Relaxed structures: InGaZnO4

Shear strain was applied to InGaZnO4 between [11-20] and [1-100]. The strain is the decrease of the right angle between them, in hundredths of a radian. Indices refer to the conventional cell of the ordered crystal (R3m). Only the atoms relaxed in the strained cells.

InGaZnO4 (R3m), +1.5% shear strain between [11-20] and [1-100], relaxed in HSE06 (VASP):
7
Lattice="-1.6358 2.8582 0 -3.3148 -0.0249 0 1.6502 -0.9445 8.6174" pbc="T T T"
Zn -0.003 0 0.014
O -0.002 0 1.999
In -3.298 1.889 3.057
O -1.643 0.944 4.124
Ga -1.652 0.945 6.081
O -3.313 1.889 6.094
O -1.64 0.944 8.052

InGaZnO4 (R3m), +1.5% shear strain between [11-20] and [1-100], relaxed in PBEsol (VASP):
7
Lattice="-1.6373 2.8608 0 -3.3177 -0.0249 0 1.6517 -0.9453 8.5997" pbc="T T T"
Zn -0.003 0 0.009
O -0.003 0 1.981
In -3.301 1.891 3.043
O -1.643 0.945 4.117
Ga -1.654 0.945 6.073
O -3.317 1.891 6.09
O -1.64 0.945 8.047

InGaZnO4 (R3m), +1.5% shear strain between [11-20] and [1-100], relaxed in r2SCAN (VASP):
7
Lattice="-1.638 2.862 0 -3.3191 -0.0249 0 1.6524 -0.9457 8.6023" pbc="T T T"
Zn -0.001 0.002 0.009
O -0.004 0 1.983
In -3.304 1.891 3.045
O -1.646 0.945 4.12
Ga -1.654 0.944 6.074
O -3.317 1.891 6.091
O -1.64 0.947 8.048

InGaZnO4 (R3m), +3% shear strain between [11-20] and [1-100], relaxed in HSE06 (VASP):
7
Lattice="-1.6143 2.8458 0 -3.3148 -0.0497 0 1.643 -0.932 8.6174" pbc="T T T"
Zn -0.007 -0.001 0.014
O -0.004 0 1.998
In -3.281 1.864 3.057
O -1.628 0.932 4.125
Ga -1.647 0.932 6.081
O -3.312 1.865 6.094
O -1.622 0.931 8.052

InGaZnO4 (R3m), +3% shear strain between [11-20] and [1-100], relaxed in PBEsol (VASP):
7
Lattice="-1.6157 2.8483 0 -3.3177 -0.0498 0 1.6445 -0.9329 8.5997" pbc="T T T"
Zn -0.006 0 0.009
O -0.006 0 1.98
In -3.285 1.866 3.043
O -1.628 0.933 4.117
Ga -1.649 0.933 6.073
O -3.315 1.867 6.091
O -1.622 0.932 8.047

InGaZnO4 (R3m), +3% shear strain between [11-20] and [1-100], relaxed in r2SCAN (VASP):
7
Lattice="-1.6164 2.8496 0 -3.3191 -0.0498 0 1.6452 -0.9333 8.6023" pbc="T T T"
Zn -0.004 0.003 0.008
O -0.008 0 1.983
In -3.288 1.866 3.045
O -1.631 0.932 4.12
Ga -1.648 0.931 6.074
O -3.316 1.866 6.092
O -1.621 0.935 8.048

InGaZnO4 (R3m), +4.5% shear strain between [11-20] and [1-100], relaxed in HSE06 (VASP):
7
Lattice="-1.5928 2.8334 0 -3.3148 -0.0746 0 1.6358 -0.9196 8.6174" pbc="T T T"
Zn -0.01 -0.001 0.014
O -0.006 0.001 1.998
In -3.265 1.839 3.057
O -1.614 0.919 4.125
Ga -1.642 0.92 6.081
O -3.31 1.841 6.095
O -1.605 0.918 8.052

InGaZnO4 (R3m), +4.5% shear strain between [11-20] and [1-100], relaxed in PBEsol (VASP):
7
Lattice="-1.5942 2.8359 0 -3.3177 -0.0746 0 1.6373 -0.9204 8.5997" pbc="T T T"
Zn -0.009 -0.001 0.008
O -0.009 0 1.98
In -3.268 1.841 3.044
O -1.612 0.92 4.118
Ga -1.644 0.921 6.073
O -3.314 1.843 6.091
O -1.604 0.919 8.047

InGaZnO4 (R3m), +4.5% shear strain between [11-20] and [1-100], relaxed in r2SCAN (VASP):
7
Lattice="-1.5949 2.8371 0 -3.3191 -0.0747 0 1.638 -0.9208 8.6023" pbc="T T T"
Zn -0.007 0.002 0.008
O -0.01 0.001 1.982
In -3.271 1.841 3.046
O -1.616 0.919 4.121
Ga -1.643 0.92 6.075
O -3.315 1.842 6.092
O -1.604 0.921 8.047
